Relaxed structures: LaCu2Zn2

In LaCu2Zn2, a fraction x of the Zn atoms was replaced by Hg. Every composition used one cell of 10 atoms with 4 of these sites, and the atoms and the lattice relaxed.

LaCu2Zn2 (Fmmm), relaxed in PBEsol:
{"group": "Fmmm", "cell": {"a": 5.714, "b": 5.763, "c": 10.678}, "sites": [["Cu", "8i", 0, 0, 0.3856], ["La", "4a", 0, 0, 0], ["Zn", "8f", 0.25, 0.25, 0.25]]}

LaCu2Zn2 (Fmmm), relaxed in HSE06 (doubtful: this method may have relaxed the cell to another structure than the given one):
{"group": "Fmmm", "cell": {"a": 5.675, "b": 5.979, "c": 11.101}, "sites": [["Cu", "8i", 0, 0, 0.3861], ["La", "4a", 0, 0, 0], ["Zn", "8f", 0.25, 0.25, 0.25]]}

La2Cu4Zn3Hg (C222), relaxed in r2SCAN:
{"group": "C222", "cell": {"a": 5.745, "b": 10.947, "c": 5.989}, "sites": [["Cu", "8l", 0.2381, 0.3619, 0.2365], ["Hg", "2d", 0, 0, 0.5], ["La", "4k", 0.25, 0.25, 0.7498], ["Zn", "2a", 0, 0, 0], ["Zn", "2b", 0, 0.5, 0], ["Zn", "2c", 0, 0.5, 0.5]]}

LaCu2ZnHg (F222), relaxed in PBEsol (doubtful):
{"group": "F222", "cell": {"a": 5.727, "b": 5.752, "c": 11.466}, "sites": [["Cu", "8g", 0, 0, 0.3954], ["Hg", "4d", 0.25, 0.25, 0.75], ["La", "4a", 0, 0, 0], ["Zn", "4c", 0.25, 0.25, 0.25]]}

LaCu2ZnHg (F222), relaxed in r2SCAN:
{"group": "F222", "cell": {"a": 5.803, "b": 5.921, "c": 11.364}, "sites": [["Cu", "8g", 0, 0, 0.3936], ["Hg", "4d", 0.25, 0.25, 0.75], ["La", "4a", 0, 0, 0], ["Zn", "4c", 0.25, 0.25, 0.25]]}

LaCu2ZnHg (F222), relaxed in HSE06:
{"group": "F222", "cell": {"a": 5.816, "b": 5.82, "c": 11.84}, "sites": [["Cu", "8g", 0, 0, 0.3956], ["Hg", "4c", 0.25, 0.25, 0.25], ["La", "4a", 0, 0, 0], ["Zn", "4d", 0.25, 0.25, 0.75]]}

La2Cu4ZnHg3 (C222), relaxed in r2SCAN:
{"group": "C222", "cell": {"a": 5.989, "b": 11.249, "c": 6.023}, "sites": [["Cu", "8l", 0.2355, 0.3558, 0.2643], ["Hg", "2a", 0, 0, 0], ["Hg", "2b", 0, 0.5, 0], ["Hg", "2d", 0, 0, 0.5], ["La", "4k", 0.25, 0.25, 0.7502], ["Zn", "2c", 0, 0.5, 0.5]]}

LaCu2Hg2 (Fmmm), relaxed in PBEsol:
{"group": "Fmmm", "cell": {"a": 5.972, "b": 5.982, "c": 11.37}, "sites": [["Cu", "8i", 0, 0, 0.397], ["Hg", "8f", 0.25, 0.25, 0.25], ["La", "4a", 0, 0, 0]]}

LaCu2Hg2 (Fmmm), relaxed in HSE06:
{"group": "Fmmm", "cell": {"a": 6.073, "b": 6.081, "c": 11.619}, "sites": [["Cu", "8i", 0, 0, 0.3966], ["Hg", "8f", 0.25, 0.25, 0.25], ["La", "4a", 0, 0, 0]]}
